Relaxed structures: HfZrN2Cl2

One point defect at a time was put into HfZrN2Cl2: N vacancy (next to 1 Hf and 3 Zr); Zr vacancy; Zr interstitial. The perfect cell has 24 atoms. Its lattice was held, and the atoms relaxed.

HfZrN2Cl2 (R3m), relaxed in PBE+D3(BJ) (VASP):
{"group": "R3m", "cell": {"a": 3.582, "c": 27.546}, "sites": [["Cl", "3a", 0, 0, 0.3876], ["Cl", "3a", 0, 0, 0.613], ["Hf", "3a", 0, 0, 0.1194], ["N", "3a", 0, 0, 0.1974], ["N", "3a", 0, 0, 0.8018], ["Zr", "3a", 0, 0, 0.8809]]}

A neutral N vacancy (next to 1 Hf and 3 Zr) in HfZrN2Cl2 (R3m), 24-atom cell, spin-polarized, relaxed in PBE+D3(BJ) (VASP):
{"group": "R3m", "cell": {"a": 7.165, "c": 27.546}, "sites": [["Cl", "3a", 0, 0, 0.3872], ["Cl", "3a", 0, 0, 0.61], ["Cl", "9b", 0.0137, 0.5068, 0.3884], ["Cl", "9b", 0.1681, 0.3363, 0.9464], ["Hf", "3a", 0, 0, 0.8848], ["Hf", "9b", 0.0009, 0.5005, 0.8788], ["N", "3a", 0, 0, 0.198], ["N", "9b", 0.1686, 0.3372, 0.1353], ["N", "9b", 0.1716, 0.3432, 0.5307], ["Zr", "3a", 0, 0, 0.1195], ["Zr", "9b", 0.1677, 0.3354, 0.4531]]}

A neutral Zr vacancy in HfZrN2Cl2 (R3m), 24-atom cell, spin-polarized, relaxed in PBE+D3(BJ) (VASP):
{"group": "R3m", "cell": {"a": 7.165, "c": 27.546}, "sites": [["Cl", "3a", 0, 0, 0.3841], ["Cl", "3a", 0, 0, 0.6127], ["Cl", "9b", 0.0016, 0.5008, 0.3889], ["Cl", "9b", 0.1669, 0.3337, 0.9453], ["Hf", "3a", 0, 0, 0.88], ["Hf", "9b", 0.1673, 0.3347, 0.2137], ["N", "3a", 0, 0, 0.2002], ["N", "3a", 0, 0, 0.8032], ["N", "9b", 0.1668, 0.3336, 0.5318], ["N", "9b", 0.1776, 0.3552, 0.138], ["Zr", "9b", 0.1695, 0.339, 0.4492]]}

A neutral Zr interstitial in HfZrN2Cl2 (R3m), 24-atom cell, spin-polarized, relaxed in PBE+D3(BJ) (VASP):
{"group": "R3m", "cell": {"a": 7.165, "c": 27.546}, "sites": [["Cl", "3a", 0, 0, 0.387], ["Cl", "3a", 0, 0, 0.6123], ["Cl", "9b", 0.0142, 0.5071, 0.3838], ["Cl", "9b", 0.1765, 0.3529, 0.949], ["Hf", "3a", 0, 0, 0.8769], ["Hf", "9b", 0.168, 0.336, 0.2123], ["N", "3a", 0, 0, 0.201], ["N", "3a", 0, 0, 0.7997], ["N", "9b", 0.0015, 0.5008, 0.8018], ["N", "9b", 0.1677, 0.3354, 0.533], ["Zr", "3a", 0, 0, 0.1224], ["Zr", "3a", 0, 0, 0.9984], ["Zr", "9b", 0.0031, 0.5016, 0.1207]]}
